Relaxed structures: Sc2Co

Films of Sc2Co with (101) faces were cut to different thicknesses. Each has the bulk's composition, and bare surfaces. The in-plane lattice was held at the bulk's, and all atoms relaxed.

Sc2Co (I4/mcm), relaxed in PBE (VASP):
{"group": "I4/mcm", "cell": {"a": 6.302, "c": 5.633}, "sites": [["Co", "4a", 0, 0, 0.25], ["Sc", "8h", 0.1778, 0.3222, 0.5]]}

The (101) surface of Sc2Co (I4/mcm), 4.2 Å film, relaxed in PBE (VASP):
6
Lattice="5.2714 0 0 -1.5046 5.0521 0 0 0 15.7064" pbc="T T F"
Sc 0.657 2.076 6.522
Co -0.821 4.615 7.127
Sc 1.857 5.029 7.109
Sc 3.414 2.832 8.597
Co 0.821 3.246 8.579
Sc 0.848 0.732 9.185

The (101) surface of Sc2Co (I4/mcm), 6.3 Å film, relaxed in PBE (VASP):
9
Lattice="5.2714 0 0 -1.5046 5.0521 0 0 0 17.8062" pbc="T T F"
Sc 0.595 2.093 6.552
Co -0.738 4.652 7.05
Sc 1.812 4.995 7.098
Sc 3.382 2.734 8.572
Co 0.765 3.386 8.903
Sc 0.897 0.657 9.234
Sc 2.008 4.849 10.708
Co 2.407 2.307 10.756
Sc -0.426 2.854 11.255

The (101) surface of Sc2Co (I4/mcm), 8.4 Å film, relaxed in PBE (VASP):
12
Lattice="5.2714 0 0 -1.5046 5.0521 0 0 0 19.9059" pbc="T T F"
Sc 0.593 2.084 6.533
Co -0.756 4.596 7.073
Sc 1.816 4.985 7.084
Sc 3.351 2.75 8.598
Co 0.769 3.323 8.836
Sc 0.921 0.703 9.221
Sc 2.088 4.914 10.685
Co 2.24 2.294 11.069
Sc -0.342 2.866 11.308
Sc 1.194 0.632 12.822
Co 3.765 1.021 12.833
Sc 2.416 3.533 13.373

The (101) surface of Sc2Co (I4/mcm), 10.5 Å film, relaxed in PBE (VASP):
15
Lattice="5.2714 0 0 -1.5046 5.0521 0 0 0 22.0057" pbc="T T F"
Sc 0.601 2.113 6.537
Co -0.741 4.618 7.064
Sc 1.822 5.004 7.099
Sc 3.355 2.764 8.585
Co 0.803 3.353 8.86
Sc 0.901 0.694 9.209
Sc 2.028 4.921 10.7
Co 2.297 2.301 11.003
Sc -0.387 2.791 11.306
Sc 1.155 0.504 12.797
Co 3.732 1.17 13.145
Sc 2.439 3.447 13.421
Co 0.113 0.05 14.942
Sc -0.249 2.617 14.906
Sc 2.601 0.622 15.468
